Relaxed structures from a DFT study of Gd on Si's site in Si3N4 (P31c)

They can include metastable forms and reference structures, such as a clean host or a free molecule. Learned potentials proposed many of the starting structures, and made any amorphous part.

A periodic cell (GdN48Si35, charge -1), relaxed in r2SCAN:
84
Lattice="3.8763 -6.7139 5.6197 -7.7525 0 5.6197 -3.8763 -6.7139 -5.6197" pbc="T T T"
N -3.842 -6.769 -3.967
N -2.666 -8.912 -2.571
N -6.346 -6.703 -2.567
N -2.544 -4.613 -2.582
N -5.062 -9.331 -1.313
N -1.019 -6.362 -1.258
N -1.14 -2.642 -1.269
Si -3.627 -8.365 -1.181
N -3.902 -6.644 -1.217
N -8.793 -6.367 -1.248
Si -5.531 -6.099 -1.145
Si -2.549 -5.572 -1.147
N -5.688 -4.378 -1.137
Gd -1.354 -10.139 -0.108
Si -6.177 -9.587 -0.004
Si -7.969 -7.243 0.008
Si -0.166 -7.184 0.005
Si -5.241 -3.235 0.046
Si -2.308 -2.884 0.001
N -6.33 -6.728 0.244
N -2.68 -4.564 0.234
N -2.903 -8.668 0.272
N -1.069 -7.022 1.504
N -1.689 -2.308 1.528
N -5.608 -9.017 1.554
Si -2.62 -7.791 1.65
N -8.766 -7.038 1.555
N -5.014 -4.039 1.558
Si 0.331 -11.776 1.732
Si -10.287 -7.88 1.662
Si -5.522 -7.281 1.674
N -3.922 -6.65 1.717
Si -3.576 -4.982 1.666
Si -1.624 -0.563 1.652
N -1.123 -11.002 1.879
N -0.053 -4.53 2.405
N -3.872 -11.176 2.494
N -7.718 -4.479 2.481
Si 1.527 -3.9 2.651
Si -4.099 -12.854 2.83
Si -5.225 -10.156 2.81
Si -7.97 -6.157 2.831
Si -0.246 -6.227 2.797
Si -6.166 -3.809 2.8
Si -1.36 -3.457 2.789
Si -9.06 -3.44 2.799
Si -2.315 -10.528 2.918
N -6.511 -11.309 3.032
N -2.65 -8.817 3.049
N 1.297 -6.987 3.018
N -2.646 -4.587 3.047
N -6.535 -2.131 3.035
N -6.332 -6.684 3.066
N 2.243 -4.745 3.881
N -4.954 -9.386 4.347
Si 2.221 -6.33 4.325
N -5.532 -4.375 4.304
N -1.031 -6.391 4.354
Si -6.484 -12.305 4.46
Si -3.541 -8.4 4.467
N -3.874 -6.701 4.49
Si -5.494 -6.099 4.473
Si -2.56 -5.575 4.467
Si -7.417 -1.736 4.47
N -7.498 -8.728 5.162
N -0.003 -8.939 5.319
N -3.856 -2.199 5.255
Si -6.129 -9.58 5.6
Si -0.225 -7.249 5.633
Si -5.184 -3.243 5.553
N -6.657 -11.259 5.835
N 1.433 -6.734 5.824
N -2.66 -4.561 5.848
N -6.482 -2.134 5.841
N -2.619 -8.772 5.867
N -6.307 -6.558 5.913
N -5.017 -4.041 7.05
N -5.473 -9.049 7.117
Si -5.515 -7.315 7.245
N -1.028 -6.994 7.172
Si -2.566 -7.799 7.29
N -3.895 -6.688 7.305
Si -3.588 -4.982 7.273
N -3.868 -6.782 10.082

A periodic cell (GdN48Si35, charge +1), relaxed in r2SCAN:
84
Lattice="3.8763 -6.7139 5.6197 -7.7525 0 5.6197 -3.8763 -6.7139 -5.6197" pbc="T T T"
N -3.856 -6.676 -4.008
N -2.65 -8.835 -2.645
N -6.341 -6.716 -2.564
N -2.674 -4.523 -2.618
N -1.691 -11.241 -1.431
N -1.163 -6.431 -1.325
N -1.136 -2.623 -1.256
N -4.882 -9.388 -1.218
Si -3.482 -8.286 -1.249
N -3.922 -6.644 -1.208
N -8.792 -6.368 -1.244
Si -2.629 -5.509 -1.215
N -5.61 -4.392 -1.152
Si -5.541 -6.121 -1.145
Si -6.168 -9.572 -0.006
Si -0.889 -7.547 -0.047
Si -7.981 -7.262 0.006
Si -2.273 -2.887 0.017
N -2.416 -8.528 0.121
Si -5.206 -3.258 0.074
Gd -3.124 -10.902 0.209
N -6.329 -6.77 0.223
N -2.679 -4.56 0.222
N -5.449 -9.045 1.512
N -8.77 -7.017 1.525
N -1.662 -2.275 1.541
Si 0.225 -11.639 1.614
N -1.28 -10.902 1.645
Si -10.306 -7.808 1.602
Si -5.506 -7.287 1.644
N -1.106 -6.958 1.569
N -5.019 -4.077 1.586
Si -1.606 -0.531 1.648
Si -2.595 -7.78 1.724
N -3.905 -6.675 1.681
Si -3.548 -4.984 1.665
N 0.037 -4.475 2.426
N -3.845 -11.194 2.519
N -7.742 -4.519 2.562
Si -5.21 -10.153 2.848
Si -7.987 -6.202 2.838
Si -0.18 -6.162 2.762
Si -6.18 -3.85 2.843
Si 1.624 -3.826 2.762
Si -9.075 -3.466 2.84
Si -1.285 -3.432 2.782
Si -4.098 -12.899 2.858
Si -2.235 -10.523 2.944
N -6.492 -11.291 3.021
N 1.399 -6.832 2.986
N -6.343 -6.741 3.022
N -2.596 -4.553 3.038
N -6.514 -2.152 3.035
N -2.653 -8.841 3.052
Si 2.287 -6.196 4.338
N -4.929 -9.386 4.362
N -3.832 -6.694 4.448
N -0.946 -6.314 4.367
Si -5.501 -6.203 4.426
Si -2.529 -5.563 4.443
N -5.569 -4.458 4.371
Si -7.411 -1.715 4.45
Si -6.468 -12.256 4.468
Si -3.521 -8.398 4.482
N 0.026 -8.952 5.328
N -3.855 -2.237 5.275
N -7.12 -8.23 5.379
Si -0.217 -7.287 5.623
Si -5.211 -3.283 5.594
Si -6.057 -9.569 5.66
N -6.267 -7.048 5.748
N -6.634 -11.176 5.801
N 1.414 -6.658 5.829
N -6.469 -2.11 5.817
N -2.578 -8.783 5.853
N -2.574 -4.563 5.851
N -4.994 -4.094 7.102
N -5.392 -9.084 7.175
N -1.011 -6.991 7.163
Si -2.541 -7.826 7.287
Si -5.462 -7.376 7.265
N -3.859 -6.7 7.269
Si -3.535 -5.004 7.255
N -3.843 -6.737 10.059

A periodic cell (GdN48Si35, charge +3), relaxed in r2SCAN:
84
Lattice="3.8763 -6.7139 5.6197 -7.7525 0 5.6197 -3.8763 -6.7139 -5.6197" pbc="T T T"
N -3.852 -6.682 -4.007
N -2.683 -8.853 -2.691
N -6.306 -6.727 -2.559
N -2.662 -4.547 -2.616
N -1.713 -11.25 -1.406
Si -3.545 -8.345 -1.34
N -1.01 -6.293 -1.285
N -4.904 -9.416 -1.227
N -3.856 -6.689 -1.184
N -8.763 -6.384 -1.242
Si -2.593 -5.513 -1.2
N -5.573 -4.406 -1.176
N -1.125 -2.631 -1.25
Si -5.504 -6.133 -1.141
N -1.159 -8.477 -0.524
Si -6.171 -9.578 0.001
Si -7.952 -7.272 0.01
Si -2.269 -2.893 0.019
N -2.335 -8.566 0.058
Si -0.273 -7.025 0.088
Si -5.193 -3.275 0.057
Gd -3.236 -10.999 0.209
N -6.294 -6.775 0.229
N -2.65 -4.572 0.228
N -5.424 -9.053 1.509
N -8.755 -7.02 1.529
N -1.664 -2.286 1.538
Si 0.212 -11.657 1.626
N -1.28 -10.899 1.591
Si -10.297 -7.808 1.582
Si -5.455 -7.297 1.641
N -1.009 -6.917 1.611
N -5.004 -4.089 1.57
Si -1.595 -0.548 1.646
Si -2.487 -7.747 1.724
N -3.838 -6.7 1.655
Si -3.535 -4.99 1.661
N -3.827 -11.199 2.54
N -7.733 -4.482 2.487
N 0.046 -4.478 2.453
Si -5.212 -10.181 2.815
Si -7.935 -6.168 2.773
Si -6.157 -3.826 2.818
Si 1.639 -3.833 2.767
Si -1.295 -3.449 2.766
Si -4.067 -12.92 2.87
Si -2.203 -10.534 2.915
Si -0.144 -6.137 2.858
Si -9.079 -3.466 2.877
N -6.488 -11.311 3.022
N -2.613 -8.835 3.027
N 1.419 -6.846 3.002
N -6.311 -6.737 3.019
N -2.59 -4.576 3.039
N -6.519 -2.144 3.017
N -4.947 -9.35 4.339
Si 2.311 -6.204 4.344
N -5.563 -4.427 4.347
Si -6.445 -12.317 4.431
N -0.937 -6.305 4.417
Si -5.49 -6.156 4.428
Si -7.396 -1.727 4.445
Si -3.477 -8.371 4.451
N -3.841 -6.695 4.455
Si -2.533 -5.556 4.457
N 0.031 -8.966 5.314
N -3.841 -2.238 5.281
Si -0.202 -7.317 5.644
Si -5.201 -3.276 5.593
Si -5.682 -9.864 5.736
N -6.557 -11.261 5.815
N -2.583 -8.801 5.84
N -6.338 -6.862 5.787
N 1.422 -6.665 5.83
N -6.455 -2.108 5.807
N -2.565 -4.565 5.863
N -4.99 -4.092 7.103
N -5.459 -9.068 7.171
Si -5.479 -7.326 7.238
N -0.993 -7.002 7.172
N -3.863 -6.71 7.244
Si -2.533 -7.822 7.277
Si -3.539 -5.009 7.253
N -3.833 -6.753 10.054

A periodic cell (GdN48Si35, charge +3, atomic moments summing to 1.5 μB), relaxed in r2SCAN:
84
Lattice="3.8763 -6.7139 5.6197 -7.7525 0 5.6197 -3.8763 -6.7139 -5.6197" pbc="T T T"
N -3.847 -6.685 -4.007
N -2.605 -8.825 -2.646
N -6.312 -6.72 -2.568
N -2.659 -4.538 -2.618
N -1.705 -11.236 -1.409
Si -3.502 -8.309 -1.301
N -8.764 -6.38 -1.252
N -1.022 -6.306 -1.31
N -1.123 -2.621 -1.251
N -4.885 -9.388 -1.228
N -3.863 -6.664 -1.193
Si -5.503 -6.126 -1.151
Si -2.578 -5.514 -1.204
N -5.586 -4.4 -1.172
N -1.096 -8.768 -0.25
Si -6.165 -9.562 -0.007
Si -7.951 -7.264 0.001
Si -0.304 -7.078 0.019
Si -2.263 -2.894 0.021
N -2.417 -8.654 0.119
Si -5.195 -3.273 0.057
Gd -3.277 -11.013 0.205
N -6.293 -6.776 0.218
N -2.639 -4.572 0.228
N -5.434 -9.047 1.512
N -8.753 -6.999 1.513
N -1.653 -2.282 1.539
Si 0.214 -11.658 1.632
N -1.289 -10.923 1.6
Si -10.284 -7.798 1.592
Si -5.462 -7.289 1.637
N -1.016 -6.931 1.567
N -4.998 -4.085 1.57
Si -1.592 -0.544 1.644
Si -2.506 -7.767 1.713
N -3.84 -6.701 1.654
Si -3.529 -4.989 1.654
N -3.832 -11.19 2.533
N -7.73 -4.464 2.469
N 0.055 -4.458 2.466
Si -5.216 -10.171 2.818
Si -7.945 -6.147 2.771
Si -0.154 -6.132 2.826
Si -6.158 -3.82 2.814
Si 1.653 -3.812 2.761
Si -1.295 -3.432 2.779
Si -4.069 -12.914 2.862
Si -2.204 -10.529 2.918
Si -9.078 -3.459 2.874
N -6.492 -11.305 3.021
N -2.609 -8.829 3.036
N 1.42 -6.819 2.988
N -6.318 -6.724 3.007
N -2.584 -4.572 3.035
N -6.51 -2.133 3.021
N -4.948 -9.348 4.343
Si 2.312 -6.205 4.345
N -5.569 -4.424 4.347
Si -6.443 -12.312 4.431
N -0.943 -6.317 4.391
Si -5.502 -6.156 4.421
Si -3.478 -8.367 4.454
N -3.847 -6.689 4.453
Si -2.535 -5.555 4.451
Si -7.392 -1.723 4.45
N 0.035 -8.97 5.315
N -3.841 -2.233 5.272
Si -0.204 -7.321 5.628
Si -5.202 -3.271 5.587
Si -5.684 -9.863 5.741
N -6.554 -11.263 5.817
N -2.582 -8.794 5.843
N -6.36 -6.888 5.763
N 1.423 -6.67 5.82
N -6.461 -2.111 5.823
N -2.549 -4.558 5.858
N -4.985 -4.086 7.097
N -5.466 -9.059 7.171
Si -5.488 -7.32 7.219
N -0.995 -6.985 7.156
N -3.869 -6.703 7.234
Si -3.534 -5.004 7.247
Si -2.535 -7.815 7.276
N -3.834 -6.748 10.052

A periodic cell (GdN48Si35, atomic moments summing to 0.8 μB), relaxed in r2SCAN:
84
Lattice="3.8763 -6.7139 5.6197 -7.7525 0 5.6197 -3.8763 -6.7139 -5.6197" pbc="T T T"
N -3.844 -6.765 -3.961
N -2.661 -8.916 -2.574
N -6.345 -6.699 -2.566
N -2.543 -4.616 -2.578
N -5.055 -9.336 -1.311
N -1.017 -6.365 -1.257
N -1.144 -2.635 -1.267
Si -3.62 -8.377 -1.184
N -3.899 -6.653 -1.22
N -8.792 -6.367 -1.247
Si -5.534 -6.099 -1.143
Si -2.545 -5.573 -1.143
N -5.679 -4.379 -1.146
Gd -1.353 -10.171 -0.133
Si -6.173 -9.587 -0.005
Si -7.97 -7.244 0.009
Si -0.172 -7.171 0.012
Si -5.238 -3.235 0.043
Si -2.31 -2.886 0.002
N -6.33 -6.727 0.244
N -2.683 -4.567 0.235
N -2.865 -8.666 0.26
N -1.066 -7.022 1.509
N -1.694 -2.307 1.528
N -5.601 -9.016 1.552
Si -2.616 -7.795 1.65
N -8.767 -7.034 1.555
N -5.015 -4.037 1.556
Si 0.335 -11.768 1.736
Si -10.279 -7.881 1.662
Si -5.524 -7.283 1.673
N -3.921 -6.652 1.716
Si -3.579 -4.979 1.667
Si -1.632 -0.569 1.658
N -1.115 -10.979 1.873
N -0.063 -4.526 2.393
N -3.873 -11.175 2.496
N -7.718 -4.477 2.481
Si 1.513 -3.897 2.627
Si -4.099 -12.855 2.831
Si -5.226 -10.154 2.808
Si -7.969 -6.155 2.829
Si -0.256 -6.214 2.798
Si -6.166 -3.807 2.797
Si -1.368 -3.454 2.789
Si -9.057 -3.442 2.808
Si -2.318 -10.525 2.916
N -6.517 -11.303 3.038
N -2.656 -8.817 3.048
N 1.302 -6.97 3.01
N -2.647 -4.59 3.048
N -6.539 -2.13 3.036
N -6.334 -6.69 3.069
N 2.218 -4.764 3.86
N -4.961 -9.38 4.348
Si 2.217 -6.345 4.339
N -5.533 -4.373 4.302
N -1.029 -6.388 4.355
Si -6.475 -12.303 4.46
Si -3.541 -8.399 4.468
N -3.876 -6.7 4.492
Si -5.496 -6.092 4.469
Si -2.557 -5.572 4.47
Si -7.416 -1.741 4.473
N -7.507 -8.734 5.192
N -0.003 -8.936 5.313
N -3.853 -2.199 5.259
Si -5.182 -3.242 5.549
Si -6.119 -9.587 5.607
Si -0.231 -7.249 5.635
N -6.659 -11.258 5.837
N 1.429 -6.731 5.83
N -6.481 -2.133 5.843
N -2.618 -8.773 5.865
N -6.305 -6.561 5.911
N -2.657 -4.561 5.851
N -5.019 -4.048 7.045
N -5.481 -9.049 7.126
Si -5.51 -7.316 7.238
N -1.028 -6.995 7.173
Si -2.56 -7.803 7.291
N -3.892 -6.69 7.31
Si -3.585 -4.979 7.271
N -3.869 -6.778 10.092

A periodic cell (GdN48Si35, charge +2, atomic moments summing to 0.7 μB), relaxed in r2SCAN:
84
Lattice="3.8763 -6.7139 5.6197 -7.7525 0 5.6197 -3.8763 -6.7139 -5.6197" pbc="T T T"
N -3.864 -6.672 -4.025
N -2.649 -8.832 -2.644
N -6.343 -6.713 -2.566
N -2.676 -4.522 -2.619
N -1.692 -11.233 -1.432
Si -3.49 -8.288 -1.252
N -1.162 -6.428 -1.331
N -1.139 -2.622 -1.253
N -4.886 -9.386 -1.219
N -3.925 -6.641 -1.223
N -8.792 -6.364 -1.245
Si -2.63 -5.504 -1.215
N -5.613 -4.391 -1.15
Si -5.549 -6.115 -1.145
Si -0.909 -7.536 -0.054
Si -6.17 -9.564 -0.006
Si -7.981 -7.26 0.004
Si -2.28 -2.886 0.017
N -2.421 -8.521 0.117
Si -5.207 -3.258 0.074
Gd -3.156 -10.9 0.219
N -6.329 -6.768 0.224
N -2.681 -4.561 0.224
N -5.454 -9.039 1.514
N -8.774 -7.012 1.522
N -1.669 -2.277 1.542
Si 0.219 -11.625 1.615
N -1.287 -10.892 1.642
Si -10.3 -7.809 1.603
Si -5.512 -7.287 1.647
N -1.103 -6.962 1.566
N -5.022 -4.074 1.587
Si -1.623 -0.539 1.646
Si -2.595 -7.785 1.726
N -3.905 -6.675 1.7
Si -3.553 -4.977 1.667
N 0.032 -4.473 2.429
N -3.847 -11.187 2.526
N -7.743 -4.516 2.56
Si -5.213 -10.148 2.844
Si -7.99 -6.195 2.829
Si -0.186 -6.158 2.762
Si -6.182 -3.845 2.84
Si 1.619 -3.823 2.758
Si -9.074 -3.468 2.848
Si -1.291 -3.431 2.784
Si -4.098 -12.893 2.857
Si -2.239 -10.518 2.948
N -6.496 -11.284 3.028
N 1.398 -6.826 2.981
N -6.351 -6.746 3.029
N -2.6 -4.557 3.041
N -6.514 -2.148 3.042
N -2.655 -8.835 3.059
Si 2.275 -6.185 4.339
N -4.943 -9.376 4.36
N -0.951 -6.314 4.366
Si -5.514 -6.183 4.419
N -5.576 -4.449 4.372
Si -6.456 -12.248 4.469
Si -3.523 -8.407 4.489
N -3.845 -6.693 4.469
Si -2.525 -5.554 4.452
Si -7.413 -1.726 4.456
N 0.021 -8.95 5.324
N -3.856 -2.233 5.273
N -7.108 -8.21 5.417
Si -0.221 -7.288 5.622
Si -5.21 -3.278 5.595
Si -6.042 -9.581 5.67
N -6.635 -11.175 5.804
N -6.259 -7.048 5.754
N 1.411 -6.655 5.825
N -6.473 -2.11 5.823
N -2.581 -8.78 5.86
N -2.574 -4.557 5.857
N -4.997 -4.094 7.101
N -5.388 -9.086 7.179
N -1.009 -6.987 7.163
Si -2.526 -7.828 7.296
Si -5.453 -7.386 7.279
N -3.854 -6.695 7.283
Si -3.533 -4.986 7.26
N -3.847 -6.733 10.062

A periodic cell (GdN48Si35, charge -1), relaxed in r2SCAN:
84
Lattice="3.8763 -6.7139 5.6197 -7.7525 0 5.6197 -3.8763 -6.7139 -5.6197" pbc="T T T"
N -3.882 -6.734 -3.965
N -2.621 -8.846 -2.627
N -6.316 -6.702 -2.59
N -2.618 -4.634 -2.59
N -1.546 -11.149 -1.329
N -5.106 -9.283 -1.339
N -8.815 -6.438 -1.313
N -1.037 -6.394 -1.264
N -1.171 -2.621 -1.282
Si -3.555 -8.497 -1.216
N -5.494 -4.507 -1.201
N -3.847 -6.788 -1.114
Si -5.488 -6.216 -1.123
Si -2.575 -5.606 -1.137
Si -1.345 -10.038 -0.011
Si -6.181 -9.593 -0.023
Si -8.048 -7.3 -0.032
Si -0.117 -7.23 -0.034
Si -5.263 -3.214 -0.047
Si -2.338 -2.88 -0.029
N -2.734 -9.13 0.07
N -6.439 -6.783 0.178
N -2.711 -4.55 0.212
N -5.532 -9.003 1.521
N -8.822 -6.998 1.504
N -0.727 -6.827 1.457
N -1.705 -2.314 1.501
Si 0.318 -11.747 1.647
N -1.15 -10.841 1.555
Si -10.321 -7.849 1.625
Si -5.667 -7.243 1.636
N -4.284 -6.365 1.643
Si -3.673 -4.851 1.644
N -5.019 -3.814 1.564
Si -1.636 -0.582 1.635
Gd -2.642 -7.74 1.734
N -3.869 -11.212 2.526
N -7.751 -4.468 2.491
N 0.049 -4.408 2.564
Si -4.086 -12.893 2.808
Si -5.212 -10.152 2.813
Si -8.034 -6.152 2.814
Si -0.106 -6.102 2.797
Si -6.193 -3.772 2.801
Si 1.637 -3.813 2.817
Si -9.112 -3.447 2.811
Si -1.355 -3.434 2.785
Si -2.267 -10.642 2.898
N -6.498 -11.308 3.008
N 1.505 -6.674 3.025
N -2.621 -4.599 2.993
N -6.457 -6.776 3.07
N -6.557 -2.11 3.078
N -2.538 -9.073 3.39
N -0.985 -6.377 4.307
N -5.55 -4.428 4.296
Si -6.44 -12.299 4.439
N -5.071 -9.344 4.356
N -3.82 -6.763 4.362
Si -5.464 -6.171 4.364
Si 2.298 -6.138 4.447
Si -2.532 -5.596 4.411
Si -7.454 -1.71 4.475
Si -3.576 -8.489 4.551
N -0.013 -8.916 5.235
N -7.765 -8.949 5.326
N -3.905 -2.269 5.308
Si -6.207 -9.604 5.632
Si -0.206 -7.242 5.591
Si -5.241 -3.317 5.599
N -6.543 -11.302 5.839
N -6.196 -6.786 5.765
N 1.436 -6.719 5.825
N -2.649 -4.584 5.808
N -6.517 -2.151 5.838
N -2.689 -8.84 5.945
N -1.002 -7.029 7.14
N -5.022 -4.118 7.126
N -5.573 -9.034 7.162
Si -5.469 -7.295 7.245
Si -3.54 -5.015 7.239
Si -2.534 -7.832 7.31
N -3.838 -6.709 7.265
N -3.849 -6.73 10.106

A periodic cell (GdN48Si35, charge +1, atomic moments summing to 1.4 μB), relaxed in r2SCAN:
84
Lattice="3.8763 -6.7139 5.6197 -7.7525 0 5.6197 -3.8763 -6.7139 -5.6197" pbc="T T T"
N -3.882 -6.736 -3.922
N -2.629 -8.847 -2.612
N -6.32 -6.708 -2.581
N -2.617 -4.635 -2.58
N -1.574 -11.146 -1.319
N -5.091 -9.31 -1.337
N -8.814 -6.436 -1.311
N -1.033 -6.394 -1.265
N -1.169 -2.618 -1.281
Si -3.555 -8.511 -1.195
N -5.503 -4.503 -1.207
Si -5.514 -6.205 -1.121
Si -2.569 -5.595 -1.134
N -3.858 -6.787 -1.021
Si -0.088 -7.223 -0.069
Si -5.272 -3.209 -0.06
Si -1.354 -10.051 0.005
Si -6.189 -9.609 -0.031
Si -8.059 -7.303 -0.037
Si -2.331 -2.868 -0.034
N -2.724 -9.11 0.103
N -6.442 -6.787 0.183
N -2.706 -4.551 0.219
N -0.696 -6.797 1.446
N -5.532 -9.021 1.516
N -8.819 -7.006 1.51
N -1.706 -2.316 1.503
N -1.147 -10.844 1.56
Si -10.321 -7.851 1.631
Si -5.713 -7.297 1.628
N -4.298 -6.369 1.626
Si -3.667 -4.795 1.639
N -5.032 -3.816 1.554
Si -1.639 -0.582 1.644
Si 0.32 -11.749 1.657
Gd -2.624 -7.715 1.74
N -3.871 -11.217 2.519
N -7.751 -4.459 2.487
N 0.052 -4.42 2.554
Si -4.092 -12.898 2.808
Si -5.218 -10.171 2.815
Si -8.04 -6.132 2.799
Si -0.076 -6.108 2.832
Si -6.201 -3.759 2.802
Si 1.657 -3.804 2.812
Si -9.113 -3.441 2.815
Si -1.357 -3.43 2.774
Si -2.274 -10.647 2.887
N -6.509 -11.311 3.01
N 1.518 -6.683 3.028
N -2.612 -4.619 2.977
N -6.444 -6.757 3.058
N -6.56 -2.102 3.073
N -2.542 -9.062 3.357
N -3.825 -6.763 4.271
N -0.983 -6.391 4.302
N -5.546 -4.419 4.288
Si -6.436 -12.301 4.442
N -5.084 -9.346 4.35
Si -5.465 -6.148 4.361
Si -2.522 -5.595 4.409
Si -3.589 -8.502 4.532
Si 2.303 -6.146 4.459
Si -7.451 -1.706 4.477
N -0.015 -8.921 5.239
N -3.902 -2.271 5.303
N -7.769 -8.945 5.369
Si -6.191 -9.62 5.648
Si -0.201 -7.247 5.604
Si -5.242 -3.311 5.597
N -6.548 -11.307 5.845
N -6.181 -6.78 5.753
N 1.438 -6.722 5.831
N -2.654 -4.595 5.8
N -6.518 -2.151 5.845
N -2.691 -8.824 5.923
N -1.003 -7.03 7.138
N -5.021 -4.12 7.122
N -5.57 -9.032 7.165
Si -5.46 -7.298 7.239
N -3.838 -6.711 7.235
Si -3.541 -5.02 7.237
Si -2.531 -7.828 7.303
N -3.847 -6.726 10.116

A periodic cell (GdN48Si35, atomic moments summing to 0.7 μB), relaxed in r2SCAN:
84
Lattice="3.8763 -6.7139 5.6197 -7.7525 0 5.6197 -3.8763 -6.7139 -5.6197" pbc="T T T"
N -3.881 -6.736 -3.935
N -2.625 -8.843 -2.625
N -6.316 -6.71 -2.587
N -2.619 -4.638 -2.584
N -1.541 -11.16 -1.338
N -5.106 -9.288 -1.347
N -8.808 -6.437 -1.312
N -1.029 -6.397 -1.27
N -1.167 -2.626 -1.287
Si -3.556 -8.521 -1.214
N -5.494 -4.51 -1.212
Si -5.502 -6.211 -1.128
Si -2.558 -5.601 -1.134
N -3.848 -6.794 -1.037
Si -5.265 -3.213 -0.061
Si -1.337 -10.055 -0.025
Si -6.184 -9.607 -0.037
Si -8.047 -7.3 -0.034
Si -0.111 -7.233 -0.038
Si -2.332 -2.872 -0.036
N -2.737 -9.159 0.065
N -6.426 -6.783 0.187
N -2.712 -4.551 0.213
N -0.73 -6.828 1.447
N -5.528 -9.023 1.514
N -8.815 -7.004 1.504
N -5.034 -3.84 1.546
N -1.704 -2.317 1.498
Si 0.319 -11.746 1.65
N -1.146 -10.84 1.552
Si -10.317 -7.853 1.624
Si -5.687 -7.29 1.635
N -4.262 -6.389 1.645
Si -3.657 -4.815 1.644
Si -1.638 -0.587 1.634
Gd -2.612 -7.785 1.705
N -3.867 -11.224 2.517
N -7.753 -4.466 2.484
N 0.055 -4.414 2.56
Si -4.089 -12.902 2.802
Si -5.21 -10.172 2.813
Si -8.037 -6.143 2.804
Si -0.101 -6.108 2.786
Si -6.2 -3.768 2.794
Si 1.641 -3.813 2.814
Si -9.114 -3.446 2.806
Si -1.342 -3.437 2.775
Si -2.271 -10.65 2.887
N -6.499 -11.32 3.003
N 1.507 -6.683 3.021
N -2.619 -4.599 2.988
N -6.439 -6.756 3.055
N -6.559 -2.108 3.065
N -2.551 -9.075 3.363
N -5.077 -9.35 4.349
N -3.83 -6.759 4.291
N -0.984 -6.387 4.295
N -5.55 -4.419 4.289
Si -6.438 -12.305 4.437
Si -5.474 -6.152 4.369
Si 2.3 -6.147 4.441
Si -2.517 -5.595 4.402
Si -3.583 -8.503 4.529
Si -7.45 -1.714 4.469
N -0.012 -8.922 5.235
N -7.767 -8.951 5.323
N -3.899 -2.268 5.304
Si -6.208 -9.612 5.629
Si -0.203 -7.245 5.586
Si -5.24 -3.31 5.598
N -6.547 -11.308 5.838
N -6.192 -6.787 5.756
N 1.441 -6.724 5.823
N -2.654 -4.593 5.799
N -6.514 -2.147 5.835
N -2.688 -8.828 5.923
N -1.001 -7.035 7.133
N -5.02 -4.115 7.122
N -5.574 -9.038 7.155
Si -5.474 -7.302 7.239
N -3.844 -6.713 7.233
Si -3.545 -5.018 7.234
Si -2.534 -7.831 7.297
N -3.847 -6.736 10.104
